Relaxed structures: MoSiC2

A uniaxial stress strained MoSiC2 along [0001]. Positive strain is tensile. Indices refer to the conventional cell of the ordered crystal (P3m1). The atoms and the rest of the lattice relaxed, so that the only stress is the imposed one.

MoSiC2 (P3m1), relaxed in LDA (GPAW):
{"group": "P3m1", "cell": {"a": 3.075, "c": 5.496}, "sites": [["C", "1b", "1/3", "2/3", 0.8462], ["C", "1c", "2/3", "1/3", 0.3921], ["Mo", "1c", "2/3", "1/3", 0.0148], ["Si", "1b", "1/3", "2/3", 0.4969]]}

MoSiC2 (P3m1), -1.5% uniaxial strain along [0001], relaxed in r2SCAN (our DFT code):
{"group": "P3m1", "cell": {"a": 3.123, "c": 5.46}, "sites": [["C", "1b", "1/3", "2/3", 0.8462], ["C", "1c", "2/3", "1/3", 0.3958], ["Mo", "1c", "2/3", "1/3", 0.0116], ["Si", "1b", "1/3", "2/3", 0.4964]]}

MoSiC2 (P3m1), -1.5% uniaxial strain along [0001], relaxed in PBEsol (our DFT code):
{"group": "P3m1", "cell": {"a": 3.107, "c": 5.456}, "sites": [["C", "1b", "1/3", "2/3", 0.8463], ["C", "1c", "2/3", "1/3", 0.3942], ["Mo", "1c", "2/3", "1/3", 0.0135], ["Si", "1b", "1/3", "2/3", 0.4961]]}

MoSiC2 (P3m1), -1.5% uniaxial strain along [0001], relaxed in LDA (GPAW):
{"group": "P3m1", "cell": {"a": 3.087, "c": 5.414}, "sites": [["C", "1b", "1/3", "2/3", 0.847], ["C", "1c", "2/3", "1/3", 0.3933], ["Mo", "1c", "2/3", "1/3", 0.0133], ["Si", "1b", "1/3", "2/3", 0.4963]]}

MoSiC2 (P3m1), +1.5% uniaxial strain along [0001], relaxed in r2SCAN (our DFT code):
{"group": "P3m1", "cell": {"a": 3.101, "c": 5.626}, "sites": [["C", "1b", "1/3", "2/3", 0.845], ["C", "1c", "2/3", "1/3", 0.3942], ["Mo", "1c", "2/3", "1/3", 0.014], ["Si", "1b", "1/3", "2/3", 0.4968]]}

MoSiC2 (P3m1), +1.5% uniaxial strain along [0001], relaxed in PBEsol (our DFT code):
{"group": "P3m1", "cell": {"a": 3.083, "c": 5.622}, "sites": [["C", "1b", "1/3", "2/3", 0.8447], ["C", "1c", "2/3", "1/3", 0.3919], ["Mo", "1c", "2/3", "1/3", 0.0164], ["Si", "1b", "1/3", "2/3", 0.497]]}

MoSiC2 (P3m1), +1.5% uniaxial strain along [0001], relaxed in LDA (GPAW):
{"group": "P3m1", "cell": {"a": 3.063, "c": 5.578}, "sites": [["C", "1b", "1/3", "2/3", 0.8454], ["C", "1c", "2/3", "1/3", 0.391], ["Mo", "1c", "2/3", "1/3", 0.0162], ["Si", "1b", "1/3", "2/3", 0.4973]]}

MoSiC2 (P3m1), +3% uniaxial strain along [0001], relaxed in r2SCAN (our DFT code):
{"group": "P3m1", "cell": {"a": 3.092, "c": 5.709}, "sites": [["C", "1b", "1/3", "2/3", 0.8447], ["C", "1c", "2/3", "1/3", 0.3936], ["Mo", "1c", "2/3", "1/3", 0.0151], ["Si", "1b", "1/3", "2/3", 0.4966]]}

MoSiC2 (P3m1), +3% uniaxial strain along [0001], relaxed in PBEsol (our DFT code):
{"group": "P3m1", "cell": {"a": 3.072, "c": 5.705}, "sites": [["C", "1b", "1/3", "2/3", 0.8443], ["C", "1c", "2/3", "1/3", 0.391], ["Mo", "1c", "2/3", "1/3", 0.0176], ["Si", "1b", "1/3", "2/3", 0.4971]]}

MoSiC2 (P3m1), +3% uniaxial strain along [0001], relaxed in LDA (GPAW):
{"group": "P3m1", "cell": {"a": 3.053, "c": 5.661}, "sites": [["C", "1b", "1/3", "2/3", 0.845], ["C", "1c", "2/3", "1/3", 0.3901], ["Mo", "1c", "2/3", "1/3", 0.0174], ["Si", "1b", "1/3", "2/3", 0.4974]]}

MoSiC2 (P3m1), +3% uniaxial strain along [0001], other dimensions held, relaxed in r2SCAN (our DFT code):
{"group": "P3m1", "cell": {"a": 3.112, "c": 5.709}, "sites": [["C", "1b", "1/3", "2/3", 0.8457], ["C", "1c", "2/3", "1/3", 0.3936], ["Mo", "1c", "2/3", "1/3", 0.0142], ["Si", "1b", "1/3", "2/3", 0.4965]]}

MoSiC2 (P3m1), +3% uniaxial strain along [0001], other dimensions held, relaxed in PBEsol (our DFT code):
{"group": "P3m1", "cell": {"a": 3.094, "c": 5.705}, "sites": [["C", "1b", "1/3", "2/3", 0.8454], ["C", "1c", "2/3", "1/3", 0.391], ["Mo", "1c", "2/3", "1/3", 0.0167], ["Si", "1b", "1/3", "2/3", 0.4968]]}

MoSiC2 (P3m1), +3% uniaxial strain along [0001], other dimensions held, relaxed in LDA (GPAW):
{"group": "P3m1", "cell": {"a": 3.075, "c": 5.661}, "sites": [["C", "1b", "1/3", "2/3", 0.8461], ["C", "1c", "2/3", "1/3", 0.3903], ["Mo", "1c", "2/3", "1/3", 0.0164], ["Si", "1b", "1/3", "2/3", 0.4971]]}
